AuCu5Sn4Bi2 (Cm)

The starting structure is that of SnCu (P6_3/mmc), with 1/3 of the Sn replaced by Bi and 1/6 of the Cu replaced by Au in one ordered arrangement.

We optimised the atoms and lattice with plane-wave r2SCAN in VASP, keeping the symmetry. For comparison we relaxed it with PBEsol (VASP) and the machine-learned potential PET-OMAD-S.

Computing times, on virtual CPUs of a shared Intel Xeon server
Method | k-points | One run
r2SCAN (VASP) | 7×6×7 | not given
r2SCAN (GPAW) | 7×6×7 | 29 min on 8 CPUs
PBEsol (VASP) | 7×6×7 | not given
SCAN (VASP) | 7×6×7 | not given
PET-OMAD-S | n/a | under 1 s on 1 CPU
One run is the wall time to compute the 12-atom cell from scratch, at fixed geometry with those k-points, plus any analysis of its bands, orbitals and charges, which differs between methods.

The density of states is a broadened average over interpolated bands, and can be 20% or more from the value at the Fermi level itself. The k-mesh alone can make changes of about 3% in the density of states, so its trend here is hardly resolved.

Monoclinic, Cm (No. 8), with a = 22.358 Å, b = 4.247 Å, c = 5.140 Å, β = 90.4°
Cu 2a (0.9942, 0, 0.005), 2a (0.6755, 0, 0.998), 2a (0.6750, 0, 0.493), 2a (0.3309, 0, 0.000), 2a (0.3326, 0, 0.501)
Sn 2a (0.7810, 0, 0.745), 2a (0.2253, 0, 0.245), 2a (0.4373, 0, 0.776), 2a (0.8811, 0, 0.246)
Au 2a (0.9914, 0, 0.506)
Bi 2a (0.1158, 0, 0.753), 2a (0.5600, 0, 0.232)

Property | r2SCAN | PBEsol | PET-OMAD-S
Formation energy (eV/atom) | 0.034 | −0.033 | −0.031
Volume per atom (Å³) | 20.34 | 19.92 | 19.83
Bulk modulus (GPa) | n/a | n/a | 83
Density of states within 0.4 eV of E_F (states/eV per atom) | 0.36 | 0.37 | n/a

It has no band gap in r2SCAN.

At 0 K, PET-OMAD-S finds no imaginary vibration in a supercell of 48 atoms. In r2SCAN it is unstable against its elements.